Cs2V4O9 (P42/m)

The starting structure is Materials Project mp-560444.

VASP relaxed the atoms and the lattice in PBE+U, with PBE PAW potentials (O, V_pv, Cs_sv), a 520 eV cutoff, Gaussian smearing of 0.05 eV, U = 3.25 eV on V d and 4×4×2 k-points along the computed cell's own vectors. r2SCAN was run once at that geometry, with no U, from the same starting spins. The spins are collinear and spin–orbit coupling is left out, so no moment has an orbital part. An atom's moment is the part within a sphere round it, so the atoms' moments needn't add up to the cell's. In a test, such moments on V to Ni lay typically 0.2 to 0.4 μB from measured ordered moments. In a test, a search of spin orders like the one below ended with antiparallel spins for three in four known antiferromagnets, and with parallel ones for seven in eight ferromagnets.

Computing times, on virtual CPUs of a shared Intel Xeon server
Method | k-points | Work | Runs | Total CPU time
PBE+U (VASP) | 4×4×2 | 1 cell of 30 atoms, relaxed | 4 | 4.1 h
r2SCAN (VASP) | 4×4×2 | 1 cell of 30 atoms, fixed geometry | 1 | 2.1 h
A total includes any relaxation, mostly from another method's geometry, and further runs for band edges, spin states, other properties or references, whose cells and meshes can differ.

The PBE+U formation energy is against the pure elements, each relaxed by the same method but with no U on V. It includes the fitted corrections of Wang et al. (2021) that the Materials Project uses: −0.687 eV for each O and −1.700 eV for each V. In a test on known compounds, such values lay typically 0.05 eV per atom from measured enthalpies, and over 0.18 in one case of ten. It doesn't show whether the crystal is stable against other compounds.

The crystal is tetragonal, P42/m (No. 84), with a = 5.853 Å, c = 15.607 Å. These and the sites are of the conventional cell, and the computed one has 30 atoms.

Element | Site | Position | Spin moment in PBE+U (μB) | Spin moment in r2SCAN (μB)
O | 8k | 0.2367, 0.2180, 0.1010 | −0.09 | −0.10
O | 8k | 0.1800, 0.3805, 0.2828 | −0.02 | −0.01
O | 2e | 0, 0, 1/4 | −0.02 | −0.01
V | 8k | 0.2882, 0.1454, 0.2027 | 1.07 | 1.05
Cs | 4j | 0.2501, 0.7335, 0 | 0.00 | 0.00

Net spin moment of the 30-atom cell: PBE+U gives 8.00 μB, r2SCAN gives 8.01 μB
Formation energy: PBE+U gives −2.478 eV/atom
Volume: PBE+U gives 17.82 Å³ per atom

In PBE+U the state given has parallel spins, and a gap at the computed k-points. Its spins started with sizes of 3 μB on V. The crystal was first relaxed from a start with parallel spins, and two other patterns of signs were then tried at that geometry. The first state is the one given. The nearest other had antiparallel spins that cancel, and lay 2 meV per atom of V above it. So small a difference leaves the true order open. The relaxation kept the symmetry of the atoms and their starting spins. Any distortions of under 0.02 Å were then averaged out.

The measured lattice constant a is 5.727 Å (Liu et al., 1995), while PBE+U gives 5.853 Å. The measured lattice constant c is 15.052 Å (Liu et al., 1995), while PBE+U gives 15.607 Å.